Relaxed structures: AsP5

In AsP5, every As atom was replaced by Sb or Bi. Each began in the structure of AsP5, and the atoms and the lattice relaxed within its symmetry.

SbP5 (Cm), relaxed in rev-vdW-DF2 (VASP) (doubtful: two programs disagree under rev-vdW-DF2):
{"group": "Cm", "cell": {"a": 10.715, "b": 3.5, "c": 7.925, "beta": 122.19}, "sites": [["P", "2a", 0.0966, 0.5, 0.2631], ["P", "2a", 0.1996, 0, 0.6369], ["P", "2a", 0.2396, 0.5, 0.8494], ["P", "2a", 0.3971, 0, 0.2831], ["P", "2a", 0.4524, 0.5, 0.4993], ["Sb", "2a", 0.0266, 0, 0.9917]]}

BiP5 (Cm), relaxed in rev-vdW-DF2 (VASP):
{"group": "Cm", "cell": {"a": 10.72, "b": 3.568, "c": 7.847, "beta": 121.97}, "sites": [["Bi", "2a", 0.0337, 0, 0.9916], ["P", "2a", 0.1026, 0.5, 0.2804], ["P", "2a", 0.1941, 0, 0.6286], ["P", "2a", 0.2349, 0.5, 0.8407], ["P", "2a", 0.3976, 0, 0.2841], ["P", "2a", 0.4489, 0.5, 0.4983]]}

SbP5 (Cm), held on the lattice of AsP5, relaxed in r2SCAN+D3(BJ) (VASP):
{"group": "Cm", "cell": {"a": 10.676, "b": 3.341, "c": 8.043, "beta": 121.63}, "sites": [["P", "2a", 0.0927, 0.5, 0.2531], ["P", "2a", 0.2007, 0, 0.6438], ["P", "2a", 0.2393, 0.5, 0.8504], ["P", "2a", 0.402, 0, 0.2894], ["P", "2a", 0.4557, 0.5, 0.4994], ["Sb", "2a", 0.0214, 0, 0.9875]]}

SbP5 (Cm), held on the lattice of AsP5, relaxed in rev-vdW-DF2 (VASP):
{"group": "Cm", "cell": {"a": 10.56, "b": 3.387, "c": 7.894, "beta": 121.68}, "sites": [["P", "2a", 0.0991, 0.5, 0.2638], ["P", "2a", 0.1995, 0, 0.6377], ["P", "2a", 0.2397, 0.5, 0.8519], ["P", "2a", 0.3958, 0, 0.2819], ["P", "2a", 0.4491, 0.5, 0.4996], ["Sb", "2a", 0.0285, 0, 0.9887]]}
